Relaxed structures: WReS2Se2

In WReS2Se2, every W atom was replaced by Nb or Mo. Each began in the structure of WReS2Se2, and the atoms and the lattice relaxed within its symmetry.

WReS2Se2 (P3m1), unstable to distortion according to a learned potential, relaxed in PBE+D3(BJ) (GPAW):
{"group": "P3m1", "cell": {"a": 3.182, "c": 12.483}, "sites": [["Re", "1c", "2/3", "1/3", 0.7642], ["S", "1b", "1/3", "2/3", 0.8836], ["S", "1c", "2/3", "1/3", 0.1149], ["Se", "1b", "1/3", "2/3", 0.6194], ["Se", "1c", "2/3", "1/3", 0.3785], ["W", "1b", "1/3", "2/3", 0.2394]]}

MoReS2Se2 (P3m1), unstable to distortion according to a learned potential, relaxed in PBE+D3(BJ) (GPAW):
{"group": "P3m1", "cell": {"a": 3.18, "c": 12.399}, "sites": [["Mo", "1b", "1/3", "2/3", 0.2398], ["Re", "1c", "2/3", "1/3", 0.7636], ["S", "1b", "1/3", "2/3", 0.884], ["S", "1c", "2/3", "1/3", 0.1155], ["Se", "1b", "1/3", "2/3", 0.618], ["Se", "1c", "2/3", "1/3", 0.3791]]}
